Relaxed structures: Ti3Al5

One point defect at a time was put into Ti3Al5: Ti-on-Al antisite (site 1 of 4); Ti-on-Al antisite (site 2 of 4). The perfect cell has 32 atoms. Its lattice was held, and the atoms relaxed.

A neutral Ti-on-Al antisite (site 1 of 4) in Ti3Al5 (Pmmm), 32-atom cell, relaxed in PBEsol (VASP):
{"group": "Fmmm", "cell": {"a": 8.0, "b": 15.54, "c": 16.107}, "sites": [["Al", "4b", 0, 0, 0.5], ["Al", "8c", 0, 0.25, 0.25], ["Al", "8h", 0, 0.2499, 0.5], ["Al", "8i", 0, 0, 0.2506], ["Al", "16k", 0.25, 0.1256, 0.25], ["Al", "16m", 0, 0.1251, 0.1214], ["Al", "16m", 0, 0.1252, 0.3788], ["Ti", "4a", 0, 0, 0], ["Ti", "16j", 0.25, 0.25, 0.1319], ["Ti", "16n", 0.25, 0, 0.3677], ["Ti", "16o", 0.2458, 0.1232, 0]]}

A neutral Ti-on-Al antisite (site 2 of 4) in Ti3Al5 (Pmmm), 32-atom cell, relaxed in PBEsol (VASP):
{"group": "Fmmm", "cell": {"a": 8.0, "b": 15.54, "c": 16.107}, "sites": [["Al", "4b", 0, 0, 0.5], ["Al", "8c", 0, 0.25, 0.25], ["Al", "8h", 0, 0.2499, 0.5], ["Al", "8i", 0, 0, 0.249], ["Al", "16m", 0, 0.1229, 0.1276], ["Al", "16m", 0, 0.1254, 0.3719], ["Al", "16o", 0.2474, 0.1243, 0], ["Ti", "4a", 0, 0, 0], ["Ti", "16j", 0.25, 0.25, 0.1188], ["Ti", "16k", 0.25, 0.126, 0.25], ["Ti", "16n", 0.249, 0, 0.3798]]}
